Relaxed structures: RuP4

One point defect at a time was put into RuP4: P vacancy (site 1 of 6); Ru-on-P antisite (site 1 of 6); P vacancy (site 2 of 6). The perfect cell has 30 atoms. Its lattice was held, and the atoms relaxed.

A neutral P vacancy (site 1 of 6) in RuP4 (P-1), 30-atom cell, relaxed in PBEsol:
29
Lattice="3.4056 7.0154 -0.0058 1.3408 -4.2466 -6.9722 -4.6472 2.7609 -6.9801" pbc="T T T"
P -0.526 3.828 -12.453
P -1.716 -0.963 -12.339
P -1.632 4.951 -10.896
P -2.625 0.249 -10.803
P -0.681 0.969 -10.093
P 1.787 3.396 -10.007
Ru 0.702 -0.734 -9.357
Ru -0.647 6.279 -9.217
P -1.569 2.194 -8.561
P 0.654 4.49 -8.445
P 1.4 1.025 -7.876
P -3.301 1.021 -7.772
P -2.288 5.618 -7.652
Ru 1.316 -4.22 -6.99
Ru 0.054 2.772 -6.986
P 2.401 -0.081 -6.28
P 1.079 6.821 -6.252
P 3.334 4.625 -6.237
P -1.295 4.487 -6.074
P -0.613 0.997 -5.51
P 1.684 3.352 -5.402
Ru 0.78 -0.767 -4.718
Ru -0.531 6.265 -4.641
P -1.657 2.152 -3.942
P 0.746 4.532 -3.832
P 2.723 5.26 -3.159
P 1.751 0.582 -3.06
P 1.811 6.484 -1.614
P 0.652 1.74 -1.524

A neutral Ru-on-P antisite (site 1 of 6) in RuP4 (P-1), 30-atom cell, spin-polarized, relaxed in PBEsol:
30
Lattice="3.4056 7.0154 -0.0058 1.3408 -4.2466 -6.9722 -4.6472 2.7609 -6.9801" pbc="T T T"
P -0.545 3.78 -12.461
P -1.646 4.876 -10.875
P -2.638 0.252 -10.836
P -0.695 1.008 -10.134
P 1.762 3.412 -10
Ru 0.615 -0.711 -9.336
Ru -0.699 6.287 -9.287
P -1.578 2.213 -8.582
P 0.845 4.647 -8.368
P -3.317 0.997 -7.859
P 1.393 1.068 -7.891
P -2.307 5.61 -7.711
Ru -0.796 -1.235 -7.395
Ru 0.045 2.782 -6.997
Ru -1.23 9.737 -6.993
P 2.386 -0.095 -6.333
P 1.044 6.953 -6.234
P -1.29 4.51 -6.121
P 3.43 4.327 -6.034
P -0.631 1.065 -5.534
P -3.028 3.289 -5.392
P 1.628 3.23 -5.339
Ru 0.724 -0.783 -4.79
Ru -0.529 6.266 -4.665
P -1.678 2.167 -3.939
P 0.758 4.539 -3.859
P 2.705 5.256 -3.188
P 1.706 0.552 -3.08
P 1.817 6.49 -1.648
P 0.607 1.716 -1.525

A neutral P vacancy (site 2 of 6) in RuP4 (P-1), 30-atom cell, spin-polarized, relaxed in PBEsol:
29
Lattice="3.4056 7.0154 -0.0058 1.3408 -4.2466 -6.9722 -4.6472 2.7609 -6.9801" pbc="T T T"
P -0.496 3.804 -12.457
P -1.691 -0.944 -12.357
P -1.576 4.931 -10.865
P -2.591 0.282 -10.817
P -0.639 1.012 -10.135
P 1.707 3.366 -9.992
Ru 0.58 -0.744 -9.267
Ru -0.661 6.383 -9.261
P -1.517 2.253 -8.591
P -1.218 -1.455 -7.769
P 1.396 0.981 -7.83
P -3.295 1.087 -7.847
P -2.273 5.628 -7.688
Ru 1.336 -4.225 -6.97
Ru 0.101 2.696 -6.934
P 2.434 -0.11 -6.264
P 1.108 6.899 -6.314
P 3.352 4.538 -6.159
P -1.239 4.489 -6.135
P -0.576 1.048 -5.501
P 1.689 3.277 -5.33
Ru 0.776 -0.75 -4.698
Ru -0.48 6.238 -4.704
P -1.729 2.132 -3.896
P 0.749 4.496 -3.802
P 1.741 0.617 -3.055
P 2.717 5.267 -3.147
P 1.781 6.499 -1.608
P 0.621 1.745 -1.495
